Relaxed structures: PbO

Biaxial strain was applied to PbO in the (001) plane. Positive strain is tensile. The atoms and the rest of the lattice relaxed, so that the only stress is the imposed one.

PbO (P4/nmm), -0.5% biaxial strain in the (001) plane, relaxed in rev-vdW-DF2 (VASP):
{"group": "P4/nmm", "origin": 2, "cell": {"a": 4.012, "c": 5.08}, "sites": [["O", "2a", 0.25, 0.75, 0], ["Pb", "2c", 0.25, 0.25, 0.2358]]}

PbO (P4/nmm), -1% biaxial strain in the (001) plane, relaxed in rev-vdW-DF2 (VASP):
{"group": "P4/nmm", "origin": 2, "cell": {"a": 3.992, "c": 5.12}, "sites": [["O", "2a", 0.25, 0.75, 0], ["Pb", "2c", 0.25, 0.25, 0.2355]]}

PbO (P4/nmm), -1.5% biaxial strain in the (001) plane, relaxed in rev-vdW-DF2 (VASP):
{"group": "P4/nmm", "origin": 2, "cell": {"a": 3.972, "c": 5.159}, "sites": [["O", "2a", 0.25, 0.75, 0], ["Pb", "2c", 0.25, 0.25, 0.2352]]}

PbO (P4/nmm), -1.5% biaxial strain in the (001) plane, other dimensions held, relaxed in rev-vdW-DF2 (VASP):
{"group": "P4/nmm", "origin": 2, "cell": {"a": 3.972, "c": 5.039}, "sites": [["O", "2a", 0.25, 0.75, 0], ["Pb", "2c", 0.25, 0.25, 0.2402]]}
